Magnetic moments of Ba2Mg17Co4 (I-42m)

The starting structure is that of Mg17Ce2Ru4 (I-42m), with Ru replaced by Co, and Ce replaced by Ba.

VASP relaxed the atoms and the lattice in PBE, with PBE PAW potentials (Mg, Co, Ba_sv_GW), a 520 eV cutoff, Gaussian smearing of 0.1 eV and 4×4×4 k-points along the computed cell's own vectors. The spins are collinear and spin–orbit coupling is left out, so no moment has an orbital part. An atom's moment is the part within a sphere round it, so the atoms' moments needn't add up to the cell's.

Computing times, on virtual CPUs of a shared server
Method | k-points | Work | Runs | Total CPU time
PBE (VASP) | 4×4×4 | 1 cell of 23 atoms, relaxed | 4 | 3.6 h
A total includes any relaxation, mostly from another method's geometry, and further runs for band edges, spin states, other properties or references, whose cells and meshes can differ.

The PBE formation energy is against the pure elements, each relaxed by the same method, and has no fitted corrections. In a test on known compounds, such values lay typically 0.05 eV per atom from measured enthalpies, and over 0.18 in one case of ten.

Property | Method and value
Net spin moment of the 23-atom cell | PBE gives 0.00 μB
Formation energy | PBE gives 0.078 eV/atom
Volume | PBE gives 21.57 Å³ per atom

In PBE the state given has no atom with a moment of 0.1 μB or more, and no gap or one of under 0.1 eV. Its spins started with sizes of 2.5 μB on Co. The crystal was first relaxed from a start with parallel spins, and two other patterns of signs were then tried at that geometry. Both ended with much the same moments as the first. An order that wasn't tried may lie lower. The relaxation kept the symmetry of the atoms and their starting spins. Any distortions of under 0.02 Å were then averaged out.

As the formation energy is positive, the crystal is unstable against its elements in this method.

The crystal is tetragonal, I-42m (No. 121), with a = 9.967 Å, c = 9.987 Å. These and the sites are of the conventional cell, and the computed one has 23 atoms.

Element | Site | Position | Spin moment in PBE (μB)
Mg | 2a | 0, 0, 0 | 0.00
Mg | 8g | 0.1788, 1/2, 0 | 0.00
Mg | 8i | 0.2181, 0.2181, 0.0731 | 0.00
Mg | 16j | 0.0501, 0.7011, 0.1858 | 0.00
Co | 8i | 0.1874, 0.1874, 0.3366 | 0.00
Ba | 4e | 0, 0, 0.3405 | 0.00